Crystal record: Sb2NbVO10 (Pm)

Sb2NbVO10 was derived from Ta2NbVO10 (Pm; itself made from Ta2O5 by substitution) by replacing Ta by Sb.

PBEsol: plane-wave DFT (Quantum ESPRESSO), gave the structure
PBE0: hybrid DFT (VASP), at the PBEsol geometry
PET-MAD-S 1.6: machine-learned potential, relaxed for itself
SCAN: meta-GGA DFT (VASP), at the PBEsol geometry

Computing times, on virtual CPUs of a shared server
Method | k-points | One run
PBEsol (Quantum ESPRESSO) | 4×7×2 | 2.3 min on 8 CPUs
SCAN (VASP) | 4×7×2 | not given
PBE0 (VASP) | 3×4×1 | not given
PET-MAD-S 1.6 | n/a | under 1 s on 1 CPU
One run is the wall time to compute the 14-atom cell from scratch, at fixed geometry with those k-points, plus any analysis of its bands, orbitals and charges, which differs between methods.

An atom moved by 0.9 Å as the cell relaxed, so its bonds may not be those that it was built with. A machine-learned potential finds that this structure, once disturbed, distorts and gains at least 10 meV per atom.

The crystal is monoclinic (Pm). Its primitive cell in extended XYZ format, in Å:
14
Lattice="4.8363 0 0.0194 0 3.4291 0 -0.0087 0 12.369" pbc="T T T"
O 0.991 0 10.626
O 3.561 0 1.518
O 3.798 0 7.957
O 1.038 0 4.619
O 1.134 1.715 8.726
O 3.673 1.715 3.663
O 3.656 1.715 10.019
O 1.214 1.715 2.488
O 0.149 1.715 12.31
O 2.562 1.715 6.197
V 0.418 1.715 10.541
Nb 4.355 1.715 1.765
Sb 2.898 1.715 8.081
Sb 1.925 1.715 4.385

Nb has 5 O at 1.85 to 2.02 Å; V has 5 O at 1.69 to 1.95 Å; Sb has 5 O at 1.88 to 2.08 Å.

Property | Method and value
Band gap (eV) | PBEsol gives 0.92, PBE0 gives 3.07, SCAN gives 1.28
Formation energy (eV/atom) | PBEsol gives −1.753
Volume per atom (Å³) | PBEsol gives 14.65, PET-MAD-S 1.6 gives 14.62

In PBEsol the gap is indirect; the valence edge is mainly O p.

At 0 K, PET-MAD-S 1.6 finds it unstable, with imaginary vibration at the zone centre (down to 290i cm⁻¹).